Sr2Mg3O5 (Immm)

Sr2Mg3O5 was built from Sr2Zn3O5 (Immm) by replacing Zn by Mg.

Our DFT code relaxed the cell in PBEsol, with our DFT code's soft PAW datasets, plane waves to 420 eV, Gaussian smearing of 0.1 eV. A copy was also relaxed with the hybrid HSE06 (our DFT code), the machine-learned potential PET-OMat-S and r2SCAN (our DFT code).

Computing times, on virtual CPUs of a shared AMD EPYC server
Method | k-points | One run
PBEsol (our DFT code) | 9×9×9 | 56 s on 1 CPU
r2SCAN (our DFT code) | 9×9×9 | 49 s on 1 CPU
mBEEF (VASP) | 9×9×9 | not given
HSE06 (our DFT code) | 9×9×9 | 45 s on 12 CPUs
HISS (our DFT code) | 9×9×9 | 43 s on 12 CPUs
HSE06 (Quantum ESPRESSO) | 5×5×5 | not given
PET-OMat-S | n/a | under 1 s on 1 CPU
One run is the wall time to compute the 10-atom cell from scratch, at fixed geometry with those k-points, plus any analysis of its bands, orbitals and charges, which differs between methods.

The crystal is orthorhombic (Immm). Its primitive cell in extended XYZ format, in Å:
10
Lattice="-3.3557 0 0 0 4.1072 0 1.6778 -2.0536 -9.2915" pbc="T T T"
O 0 2.054 0
O -1.678 2.054 -7.3
O 0 0 -1.991
O 0 2.054 -4.128
O -1.678 0 -5.163
Mg 0 0 0
Mg -1.678 2.054 -5.286
Mg 0 0 -4.006
Sr -1.678 2.054 -1.999
Sr 0 0 -7.292

Sr has 8 O at 2.61 to 2.71 Å.

Property | Method and value
Band gap (eV) | PBEsol gives 1.86, HSE06 gives 3.34, r2SCAN gives 2.45
Formation energy (eV/atom) | PBEsol gives −2.632, HSE06 gives −2.622, r2SCAN gives −2.813
Volume per atom (Å³) | PBEsol gives 12.81, HSE06 gives 12.87, PET-OMat-S gives 13.31, r2SCAN gives 12.90
Bulk modulus (GPa) | PBEsol gives 111, r2SCAN gives 115
Harmonic-mean electron mass (m_e) | PBEsol gives 0.401, HSE06 gives 0.456, r2SCAN gives 0.463
Shear modulus (GPa) | PBEsol gives 63, r2SCAN gives 69
Debye temperature from elasticity (K) | PBEsol gives 545, r2SCAN gives 568

In PBEsol the gap is direct; the valence edge is mainly O p. The hybrid HISS in our DFT code disagrees on the band gap, giving 4.22 eV.

At 0 K, PBEsol finds it unstable, with imaginary vibration at the zone centre (down to 102i cm⁻¹).